Relaxed structures: TiTaCo2Al8

Biaxial strain was applied to TiTaCo2Al8 in the (001) plane. Positive strain is tensile. Indices refer to the conventional cell of the ordered crystal (Imm2). The atoms and the rest of the lattice relaxed, so that the only stress is the imposed one.

TiTaCo2Al8 (Imm2), +1% biaxial strain in the (001) plane, spin-polarized, relaxed in PBEsol (VASP):
{"group": "Imm2", "cell": {"a": 4.091, "b": 6.904, "c": 12.266}, "sites": [["Al", "2a", 0, 0, 0.501], ["Al", "2b", 0, 0.5, 0.4998], ["Al", "4d", 0, 0.2156, 0.0011], ["Al", "4d", 0, 0.2675, 0.6742], ["Al", "4d", 0, 0.2722, 0.324], ["Co", "2a", 0, 0, 0.1706], ["Co", "2a", 0, 0, 0.8315], ["Ta", "2b", 0, 0.5, 0.8529], ["Ti", "2b", 0, 0.5, 0.1456]]}

TiTaCo2Al8 (Imm2), +2% biaxial strain in the (001) plane, spin-polarized, relaxed in PBEsol (VASP):
{"group": "Imm2", "cell": {"a": 4.131, "b": 6.972, "c": 12.167}, "sites": [["Al", "2a", 0, 0, 0.5009], ["Al", "2b", 0, 0.5, 0.4997], ["Al", "4d", 0, 0.2148, 0.001], ["Al", "4d", 0, 0.2662, 0.674], ["Al", "4d", 0, 0.2704, 0.3243], ["Co", "2a", 0, 0, 0.1717], ["Co", "2a", 0, 0, 0.8307], ["Ta", "2b", 0, 0.5, 0.8528], ["Ti", "2b", 0, 0.5, 0.1457]]}

TiTaCo2Al8 (Imm2), +3% biaxial strain in the (001) plane, spin-polarized, relaxed in PBEsol (VASP):
{"group": "Imm2", "cell": {"a": 4.172, "b": 7.041, "c": 12.068}, "sites": [["Al", "2a", 0, 0, 0.501], ["Al", "2b", 0, 0.5, 0.4989], ["Al", "4d", 0, 0.2142, 0.001], ["Al", "4d", 0, 0.2651, 0.6737], ["Al", "4d", 0, 0.268, 0.3245], ["Co", "2a", 0, 0, 0.173], ["Co", "2a", 0, 0, 0.83], ["Ta", "2b", 0, 0.5, 0.8528], ["Ti", "2b", 0, 0.5, 0.146]]}

TiTaCo2Al8 (Imm2), +3% biaxial strain in the (001) plane, other dimensions held, spin-polarized, relaxed in PBEsol (VASP):
{"group": "Imm2", "cell": {"a": 4.172, "b": 7.041, "c": 12.366}, "sites": [["Al", "2a", 0, 0, 0.5032], ["Al", "2b", 0, 0.5, 0.4865], ["Al", "4d", 0, 0.2137, 0.004], ["Al", "4d", 0, 0.263, 0.321], ["Al", "4d", 0, 0.2764, 0.6723], ["Co", "2a", 0, 0, 0.1764], ["Co", "2a", 0, 0, 0.8367], ["Ta", "2b", 0, 0.5, 0.8558], ["Ti", "2b", 0, 0.5, 0.1468]]}
